TiMoAlC (P63mc)

The starting structure is that of Nb2AlC (P6_3/mmc), with Nb replaced by equal parts of Ti and Mo in one ordered arrangement.

The geometry is from PBEsol (420 eV cutoff) under symmetry constraints. Values from the machine-learned potential MACE-MPA-0 and r2SCAN follow a separate relaxation.

Computing times, on virtual CPUs of a shared Intel Xeon (Granite Rapids) server
Method | k-points | One run
PBEsol | 14×14×3 | 43 s on 1 CPU
r2SCAN | 14×14×3 | 29 s on 1 CPU
MACE-MPA-0 | n/a | under 1 s on 1 CPU
One run is the wall time to compute the 8-atom cell from scratch, at fixed geometry with those k-points, plus any analysis of its bands, orbitals and charges, which differs between methods.

The formation energy's elemental references include diamond-cubic C. The resistivity is only the part that phonons cause in a perfect, ordered crystal, by the Boltzmann equation with harmonic phonons and no thermal expansion. In tests, half of 39 compounds measured 1.2 to 2 times PBEsol's, in part from their defects. A third measured more, carbides often several times as much, and a few somewhat less. The mean over directions is the inverse of the mean conductivity, and is near a polycrystal's value.

The crystal is hexagonal (P63mc). Its primitive cell in fractional coordinates:
a, b, c = 3.003, 3.003, 13.498 Å; α, β, γ = 90°, 90°, 120°
C 0 0 0.0005
C 0 0 0.5005
Al 0.3333 0.6667 0.7517
Al 0.6667 0.3333 0.2517
Ti 0.3333 0.6667 0.0852
Ti 0.6667 0.3333 0.5852
Mo 0.6667 0.3333 0.9126
Mo 0.3333 0.6667 0.4126

Formation energy (eV/atom): PBEsol gives −0.574, MACE-MPA-0 gives −0.524, r2SCAN gives −0.591
Volume per atom (Å³): PBEsol gives 13.18, MACE-MPA-0 gives 13.35, r2SCAN gives 13.38
Resistivity from phonons at 300 K (mean over directions), in μΩ cm: PBEsol gives 24.0, r2SCAN gives 27.0
Bulk modulus (GPa): PBEsol gives 176, MACE-MPA-0 gives 196

It has no band gap in PBEsol, and the states at the Fermi level are mainly Mo d and Ti d.

At 0 K, PBEsol finds no imaginary vibration in a supercell of 144 atoms.